Relaxed structures: MgZnO2

Shear strain was applied to MgZnO2 between [100] and [010]. The strain is the decrease of the right angle between them, in hundredths of a radian. Indices refer to the conventional cell of the ordered crystal (Cm). On the hexagonal axes of the simpler crystal in which Mg and Zn aren't told apart, [010] is of the type <11-20> and [100] is of the type <10-14>. Only the atoms relaxed in the strained cells.

MgZnO2 (Cm), relaxed in PBE (VASP):
{"group": "Cm", "cell": {"a": 21.647, "b": 3.302, "c": 5.695, "beta": 105.15}, "sites": [["Mg", "2a", 0.1263, 0.5, 0.2939], ["Mg", "2a", 0.1267, 0, 0.7923], ["Mg", "2a", 0.2506, 0, 0.5814], ["Mg", "2a", 0.3755, 0, 0.0468], ["O", "2a", 0.0304, 0.5, 0.1979], ["O", "2a", 0.0309, 0, 0.6986], ["O", "2a", 0.1534, 0.5, 0.986], ["O", "2a", 0.1551, 0, 0.4875], ["O", "2a", 0.2783, 0.5, 0.4464], ["O", "2a", 0.2799, 0, 0.9427], ["O", "2a", 0.4034, 0, 0.7405], ["O", "2a", 0.4039, 0.5, 0.2354], ["Zn", "2a", 0.0001, 0, 0.335], ["Zn", "2a", 0.2498, 0.5, 0.0819], ["Zn", "2a", 0.375, 0.5, 0.5405], ["Zn", "2a", 0.5, 0, 0.8326]]}

MgZnO2 (Cm), +1.5% shear strain between [100] and [010], relaxed in PBE (VASP):
16
Lattice="0.0248 3.3019 0 1.488 0.0112 -5.4971 -9.348 -1.721 -5.4972" pbc="T T T"
O -7.483 -0.063 -9.907
Mg -5.551 -0.036 -9.379
Zn -8.356 -1.708 -9.153
O -5.202 1.614 -8.315
Mg -3.276 1.628 -7.798
O -8.205 1.583 -7.154
Mg -6.271 1.609 -6.639
O -3.178 1.619 -5.812
O -5.994 -0.043 -5.574
Mg -1.265 1.642 -5.24
Zn -4.05 -0.026 -5.047
O -0.943 -0.01 -4.203
O -3.976 -0.038 -3.043
Zn -2.021 -0.014 -2.526
O -1.693 1.635 -1.427
Zn 0.261 1.659 -0.92

MgZnO2 (Cm), +3% shear strain between [100] and [010], relaxed in PBE (VASP):
16
Lattice="0.0495 3.3019 0 1.488 0.0223 -5.4971 -9.3604 -1.791 -5.4972" pbc="T T T"
O -7.483 -0.125 -9.907
Mg -5.551 -0.072 -9.379
Zn -8.369 -1.765 -9.153
O -5.19 1.577 -8.314
Mg -3.264 1.605 -7.798
O -8.193 1.516 -7.155
Mg -6.259 1.566 -6.639
O -3.166 1.588 -5.812
O -5.994 -0.087 -5.573
Mg -1.253 1.634 -5.24
Zn -4.05 -0.052 -5.047
O -0.942 -0.019 -4.203
O -3.976 -0.076 -3.043
Zn -2.021 -0.029 -2.526
O -1.68 1.619 -1.426
Zn 0.273 1.667 -0.921

MgZnO2 (Cm), +4.5% shear strain between [100] and [010], relaxed in PBE (VASP):
16
Lattice="0.0743 3.3019 0 1.488 0.0335 -5.4971 -9.3728 -1.861 -5.4972" pbc="T T T"
O -7.483 -0.187 -9.908
Mg -5.552 -0.108 -9.379
Zn -8.381 -1.822 -9.154
O -5.178 1.54 -8.314
Mg -3.252 1.582 -7.798
O -8.18 1.449 -7.156
Mg -6.247 1.524 -6.638
O -3.153 1.556 -5.812
O -5.994 -0.13 -5.573
Mg -1.241 1.625 -5.24
Zn -4.051 -0.079 -5.046
O -0.942 -0.029 -4.202
O -3.975 -0.114 -3.043
Zn -2.021 -0.043 -2.526
O -1.668 1.603 -1.426
Zn 0.285 1.676 -0.921

MgZnO2 (Cm), +4.5% shear strain between [100] and [010], relaxed in r2SCAN (VASP):
16
Lattice="0.0732 3.2643 0 1.4693 0.0331 -5.434 -9.2368 -1.8398 -5.4291" pbc="T T T"
O -7.379 -0.182 -9.79
Mg -5.47 -0.111 -9.269
Zn -8.255 -1.796 -9.041
O -5.105 1.517 -8.216
Mg -3.201 1.562 -7.703
O -8.068 1.436 -7.069
Mg -6.157 1.503 -6.557
Zn -8.953 -0.177 -6.336
O -3.111 1.54 -5.739
O -5.905 -0.132 -5.505
Mg -1.217 1.605 -5.185
Zn -3.986 -0.074 -4.979
O -0.926 -0.03 -4.157
O -3.914 -0.115 -3.005
Zn -1.984 -0.042 -2.499
O -1.641 1.585 -1.417
